Relaxed structures: RuN2

A uniaxial stress strained RuN2 along [001]. Positive strain is tensile. The atoms and the rest of the lattice relaxed, so that the only stress is the imposed one.

RuN2 (Pnnm), relaxed in LDA (GPAW):
{"group": "Pnnm", "cell": {"a": 4.027, "b": 4.811, "c": 2.647}, "sites": [["N", "4g", 0.1234, 0.4073, 0], ["Ru", "2a", 0, 0, 0]]}

RuN2 (Pnnm), relaxed in r2SCAN-L (VASP):
{"group": "Pnnm", "cell": {"a": 4.088, "b": 4.912, "c": 2.723}, "sites": [["N", "4g", 0.1221, 0.4084, 0], ["Ru", "2a", 0, 0, 0]]}

RuN2 (Pnnm), relaxed in SCAN (VASP):
{"group": "Pnnm", "cell": {"a": 4.064, "b": 4.887, "c": 2.705}, "sites": [["N", "4g", 0.1223, 0.4084, 0], ["Ru", "2a", 0, 0, 0]]}

RuN2 (Pnnm), +1.5% uniaxial strain along [001], relaxed in r2SCAN (our DFT code):
{"group": "Pnnm", "cell": {"a": 4.045, "b": 4.885, "c": 2.751}, "sites": [["N", "4g", 0.1225, 0.4092, 0], ["Ru", "2a", 0, 0, 0]]}

RuN2 (Pnnm), +1.5% uniaxial strain along [001], relaxed in PBEsol (our DFT code):
{"group": "Pnnm", "cell": {"a": 4.04, "b": 4.855, "c": 2.713}, "sites": [["N", "4g", 0.1235, 0.4078, 0], ["Ru", "2a", 0, 0, 0]]}

RuN2 (Pnnm), +1.5% uniaxial strain along [001], relaxed in r2SCAN-L (VASP):
{"group": "Pnnm", "cell": {"a": 4.066, "b": 4.91, "c": 2.764}, "sites": [["N", "4g", 0.1228, 0.4086, 0], ["Ru", "2a", 0, 0, 0]]}

RuN2 (Pnnm), +1.5% uniaxial strain along [001], relaxed in SCAN (VASP):
{"group": "Pnnm", "cell": {"a": 4.043, "b": 4.885, "c": 2.746}, "sites": [["N", "4g", 0.1231, 0.4086, 0], ["Ru", "2a", 0, 0, 0]]}

RuN2 (Pnnm), +1.5% uniaxial strain along [001], relaxed in HSE06 (our DFT code):
{"group": "Pnnm", "cell": {"a": 4.004, "b": 4.869, "c": 2.735}, "sites": [["N", "4g", 0.1232, 0.4106, 0], ["Ru", "2a", 0, 0, 0]]}

RuN2 (Pnnm), +1.5% uniaxial strain along [001], relaxed in HSE12s (our DFT code):
{"group": "Pnnm", "cell": {"a": 3.976, "b": 4.867, "c": 2.745}, "sites": [["N", "4g", 0.123, 0.4122, 0], ["Ru", "2a", 0, 0, 0]]}

RuN2 (Pnnm), +3% uniaxial strain along [001], relaxed in r2SCAN (our DFT code):
{"group": "Pnnm", "cell": {"a": 4.024, "b": 4.884, "c": 2.792}, "sites": [["N", "4g", 0.1232, 0.4094, 0], ["Ru", "2a", 0, 0, 0]]}

RuN2 (Pnnm), +3% uniaxial strain along [001], relaxed in PBEsol (our DFT code):
{"group": "Pnnm", "cell": {"a": 4.019, "b": 4.853, "c": 2.754}, "sites": [["N", "4g", 0.1242, 0.408, 0], ["Ru", "2a", 0, 0, 0]]}

RuN2 (Pnnm), +3% uniaxial strain along [001], relaxed in r2SCAN-L (VASP):
{"group": "Pnnm", "cell": {"a": 4.045, "b": 4.909, "c": 2.805}, "sites": [["N", "4g", 0.1235, 0.4089, 0], ["Ru", "2a", 0, 0, 0]]}

RuN2 (Pnnm), +3% uniaxial strain along [001], relaxed in SCAN (VASP):
{"group": "Pnnm", "cell": {"a": 4.022, "b": 4.884, "c": 2.786}, "sites": [["N", "4g", 0.1238, 0.4089, 0], ["Ru", "2a", 0, 0, 0]]}

RuN2 (Pnnm), +3% uniaxial strain along [001], relaxed in HSE06 (our DFT code):
{"group": "Pnnm", "cell": {"a": 3.981, "b": 4.871, "c": 2.775}, "sites": [["N", "4g", 0.124, 0.411, 0], ["Ru", "2a", 0, 0, 0]]}

RuN2 (Pnnm), +3% uniaxial strain along [001], relaxed in HSE12s (our DFT code):
{"group": "Pnnm", "cell": {"a": 3.955, "b": 4.868, "c": 2.786}, "sites": [["N", "4g", 0.1239, 0.4126, 0], ["Ru", "2a", 0, 0, 0]]}

RuN2 (Pnnm), +4.5% uniaxial strain along [001], relaxed in r2SCAN (our DFT code):
{"group": "Pnnm", "cell": {"a": 4.003, "b": 4.883, "c": 2.832}, "sites": [["N", "4g", 0.1239, 0.4097, 0], ["Ru", "2a", 0, 0, 0]]}

RuN2 (Pnnm), +4.5% uniaxial strain along [001], relaxed in PBEsol (our DFT code):
{"group": "Pnnm", "cell": {"a": 3.998, "b": 4.851, "c": 2.794}, "sites": [["N", "4g", 0.1249, 0.4082, 0], ["Ru", "2a", 0, 0, 0]]}

RuN2 (Pnnm), +4.5% uniaxial strain along [001], relaxed in LDA (GPAW):
{"group": "Pnnm", "cell": {"a": 3.963, "b": 4.804, "c": 2.766}, "sites": [["N", "4g", 0.1257, 0.4078, 0], ["Ru", "2a", 0, 0, 0]]}

RuN2 (Pnnm), +4.5% uniaxial strain along [001], relaxed in r2SCAN-L (VASP):
{"group": "Pnnm", "cell": {"a": 4.024, "b": 4.907, "c": 2.846}, "sites": [["N", "4g", 0.1242, 0.4091, 0], ["Ru", "2a", 0, 0, 0]]}

RuN2 (Pnnm), +4.5% uniaxial strain along [001], relaxed in SCAN (VASP):
{"group": "Pnnm", "cell": {"a": 4.001, "b": 4.883, "c": 2.827}, "sites": [["N", "4g", 0.1246, 0.4093, 0], ["Ru", "2a", 0, 0, 0]]}

RuN2 (Pnnm), +4.5% uniaxial strain along [001], relaxed in HSE06 (our DFT code):
{"group": "Pnnm", "cell": {"a": 3.96, "b": 4.873, "c": 2.815}, "sites": [["N", "4g", 0.1247, 0.4114, 0], ["Ru", "2a", 0, 0, 0]]}

RuN2 (Pnnm), +4.5% uniaxial strain along [001], relaxed in HSE12s (our DFT code):
{"group": "Pnnm", "cell": {"a": 3.935, "b": 4.869, "c": 2.826}, "sites": [["N", "4g", 0.1248, 0.4129, 0], ["Ru", "2a", 0, 0, 0]]}

RuN2 (Pnnm), +4.5% uniaxial strain along [001], other dimensions held, relaxed in r2SCAN (our DFT code):
{"group": "Pnnm", "cell": {"a": 4.066, "b": 4.887, "c": 2.832}, "sites": [["N", "4g", 0.1227, 0.4105, 0], ["Ru", "2a", 0, 0, 0]]}

RuN2 (Pnnm), +4.5% uniaxial strain along [001], other dimensions held, relaxed in PBEsol (our DFT code):
{"group": "Pnnm", "cell": {"a": 4.061, "b": 4.858, "c": 2.794}, "sites": [["N", "4g", 0.1238, 0.409, 0], ["Ru", "2a", 0, 0, 0]]}

RuN2 (Pnnm), +4.5% uniaxial strain along [001], other dimensions held, relaxed in r2SCAN-L (VASP):
{"group": "Pnnm", "cell": {"a": 4.088, "b": 4.912, "c": 2.846}, "sites": [["N", "4g", 0.123, 0.4099, 0], ["Ru", "2a", 0, 0, 0]]}

RuN2 (Pnnm), +4.5% uniaxial strain along [001], other dimensions held, relaxed in SCAN (VASP):
{"group": "Pnnm", "cell": {"a": 4.064, "b": 4.887, "c": 2.827}, "sites": [["N", "4g", 0.1234, 0.41, 0], ["Ru", "2a", 0, 0, 0]]}

RuN2 (Pnnm), +4.5% uniaxial strain along [001], other dimensions held, relaxed in HSE06 (our DFT code):
{"group": "Pnnm", "cell": {"a": 4.029, "b": 4.868, "c": 2.815}, "sites": [["N", "4g", 0.1235, 0.4123, 0], ["Ru", "2a", 0, 0, 0]]}

RuN2 (Pnnm), +4.5% uniaxial strain along [001], other dimensions held, relaxed in HSE12s (our DFT code):
{"group": "Pnnm", "cell": {"a": 3.999, "b": 4.865, "c": 2.826}, "sites": [["N", "4g", 0.1235, 0.4138, 0], ["Ru", "2a", 0, 0, 0]]}
